BaSrGeS4 (P21/m)

The starting structure is a calculated one from the Alexandria database (agm005048789).

How was it computed?
We optimised the atoms and lattice with plane-wave HSE06 in VASP, keeping the symmetry. We then ran LAK (VASP) on the result. For comparison we relaxed it with r2SCAN (VASP) and the machine-learned potential MACE-MPA-0.

Computing times, on virtual CPUs of a shared AMD EPYC server
Method | k-points | One run
HSE06 (VASP) | 2×2×2 | 5.7 min on 16 CPUs
r2SCAN (VASP) | 4×4×3 | 4.8 min on 8 CPUs
LAK (VASP) | 4×4×3 | 7.2 min on 4 CPUs
B1WC (VASP) | 2×2×2 | 3.3 min on 16 CPUs
MACE-MPA-0 | n/a | under 1 s on 1 CPU
One run is the wall time to compute the 14-atom cell from scratch, at fixed geometry with those k-points, plus any analysis of its bands, orbitals and charges, which differs between methods. Semilocal runs correct the energies, forces and stresses of HSE06 (VASP) for a coarse k-mesh, and a single run's time leaves them out.

The formation energy's elemental references include the S8 molecule. The HSE06 k-mesh is coarse, which can put its gap about 0.1 eV off.

Where are the atoms?
Monoclinic, P21/m (No. 11), with a = 6.813 Å, b = 6.791 Å, c = 8.556 Å, β = 108.1°
S 2e (0.098, 1/4, 0.932), 2e (0.086, 1/4, 0.361), 4f (0.492, 0.502, 0.249)
Ge 2e (0.277, 1/4, 0.193)
Sr 2e (0.725, 1/4, 0.052)
Ba 2e (0.228, 3/4, 0.430)

Ba has 8 S at 3.19 to 3.53 Å; Sr has 6 S at 3.00 to 3.15 Å; Ge has 4 S at 2.19 to 2.21 Å.

What does the calculation predict?
Band gap (eV): HSE06 gives 3.61, r2SCAN gives 2.97, LAK gives 3.27
Formation energy (eV/atom): HSE06 gives −1.589, r2SCAN gives −1.698, MACE-MPA-0 gives −1.449
Volume per atom (Å³): HSE06 gives 26.87, r2SCAN gives 26.81, MACE-MPA-0 gives 27.49
Harmonic-mean hole mass (m_e): r2SCAN gives 0.72

In HSE06 the gap is indirect; the valence edge is mainly S p.

What is known of its stability?
At 0 K, MACE-MPA-0 finds it unstable against strain.